Computed properties of RbLiNa2SeS (Imm2)

RbLiNa2SeS was modelled from RbKNa2Se2 (P4mm) by replacing 50% of the Se by S in an ordered pattern, then replacing K by Li.

Method
Structure relaxed by r2SCAN in a DFT program. Relaxed separately: the hybrid HSE06 and PBEsol.

Computing times, on virtual CPUs of a shared AMD EPYC server
Method | k-points | One run
r2SCAN | 4×4×4 | 92 s on 1 CPU
PBEsol | 4×4×4 | 61 s on 1 CPU
r2SCAN+SOC | 4×4×4 | 82 s on 2 CPUs
DD-r2SCANH | 2×2×2 | 87 s on 1 CPU
HSE06 | 3×3×3 | 54 s on 2 CPUs
One run is the wall time to compute the 12-atom cell from scratch, at fixed geometry with those k-points, plus any analysis of its bands, orbitals and charges, which differs between methods. One run of DD-r2SCANH leaves out the run for its permittivity. Semilocal runs correct the energies, forces and stresses of HSE06 for a coarse k-mesh, and a single run's time leaves them out.

A machine-learned potential finds that this structure, once disturbed, distorts and gains at least 129 meV per atom. The formation energy's elemental references include the S8 molecule. The HSE06 k-mesh is coarse, which can put its gap about 0.05 eV off.

Structure
The crystal is orthorhombic (Imm2). Its primitive cell in extended XYZ format, in Å:
12
Lattice="-4.7587 4.7587 0 -4.7415 -4.7415 0 4.7501 -0.0086 7.0878" pbc="T T T"
Na 2.355 0.019 4.609
Na -2.355 -0.019 4.609
Na 0.019 2.355 4.609
Na -0.019 -2.355 4.609
Li -2.371 -2.371 1.793
Li -2.379 2.379 1.607
S 0 0 3.244
S -2.371 -2.371 6.328
Se -4.75 0.009 3.107
Se -2.379 2.379 6.39
Rb 0 0 0.114
Rb 0 0 7.032

Properties
Property | Method and value
Band gap (eV) | r2SCAN gives 2.44, HSE06 gives 2.73, PBEsol gives 1.83
Formation energy (eV/atom) | r2SCAN gives −1.161, HSE06 gives −1.060, PBEsol gives −0.969
Volume per atom (Å³) | r2SCAN gives 26.65, HSE06 gives 26.82, PBEsol gives 25.96
Harmonic-mean electron mass (m_e) | r2SCAN gives 0.316, HSE06 gives 0.306, PBEsol gives 0.275

In r2SCAN the gap is direct; the valence edge is mainly Se p and S p. The hybrid DD-r2SCANH in a DFT program disagrees on the band gap, giving 3.90 eV.

Stability
At 0 K, r2SCAN finds it unstable, with imaginary vibration at the zone centre (down to 123i cm⁻¹).